TaAuZn4 (P6/mmm)

This crystal was derived from ZrAuZn4 (P6/mmm) by replacing Zr by Ta.

We optimised the atoms and lattice with plane-wave r2SCAN in our DFT code, keeping the symmetry. For comparison we relaxed it with PBEsol (our DFT code).

Computing times, on virtual CPUs of a shared AMD EPYC server
Method | k-points | One run
r2SCAN (our DFT code) | 11×11×7 | 32 s on 1 CPU
PBEsol (our DFT code) | 11×11×7 | 24 s on 1 CPU
r2SCAN+SOC (our DFT code) | 11×11×7 | 72 s on 1 CPU
rMS-RPBEl (VASP) | 11×11×7 | not given
HSE06 (our DFT code) | 9×9×6 | 36 s on 6 CPUs
One run is the wall time to compute the 6-atom cell from scratch, at fixed geometry with those k-points, plus any analysis of its bands, orbitals and charges, which differs between methods.

The plasma energy is the unscreened one, from the bands' slopes on the Fermi surface, which was sampled on a fine grid of its own, and not on the k-mesh. It is not the plasmon's energy, which is shifted by transitions between bands. Among metals that have been measured, Drude fits to optical data mostly come within 10% of such values for simple and noble metals. They are up to about 40% lower for transition metals and their compounds, and lower still for strongly correlated ones. The mean over directions is a root mean square. Spin-orbit coupling can matter with Au and Ta: in tests on metals with 5d elements, it lowered the plasma energy by 5% typically and 17% at most. The resistivity is only the part that phonons cause in a perfect, ordered crystal, by the Boltzmann equation with harmonic phonons and no thermal expansion. In tests, half of 74 compounds measured 1.1 to 2 times r2SCAN's value, or 1.2 to 2.1 times PBEsol's, in part from their defects. A quarter measured more, carbides often several times as much, and a few about a third less than was computed. Spin-orbit coupling is left out, and can matter with Au or Ta: in tests with Ta, W, Re, Ir and Pt, leaving it out put the resistivity 4 to 36% low. The mean over directions is the inverse of the mean conductivity, and is near a polycrystal's value.

The crystal is hexagonal (P6/mmm). Its primitive cell in extended XYZ format, in Å:
6
Lattice="4.2264 0 0 -2.1132 3.6602 0 0 0 5.8799" pbc="T T T"
Zn 0 2.44 1.41
Zn 2.113 1.22 4.47
Zn 2.113 1.22 1.41
Zn 0 2.44 4.47
Ta 0 0 0
Au 0 0 2.94

Property | Method and value
Formation energy (eV/atom) | r2SCAN gives −0.039, PBEsol gives −0.040
Volume per atom (Å³) | r2SCAN gives 15.16, PBEsol gives 14.89
Resistivity from phonons at 300 K (mean over directions), in μΩ cm | r2SCAN gives 22.8, PBEsol gives 24.5
Drude plasma energy (mean over directions), in eV | r2SCAN gives 5.06, PBEsol gives 4.96

It has no band gap in r2SCAN. It has none in HSE06 either.

At 0 K, r2SCAN finds no imaginary vibration in a supercell of 192 atoms.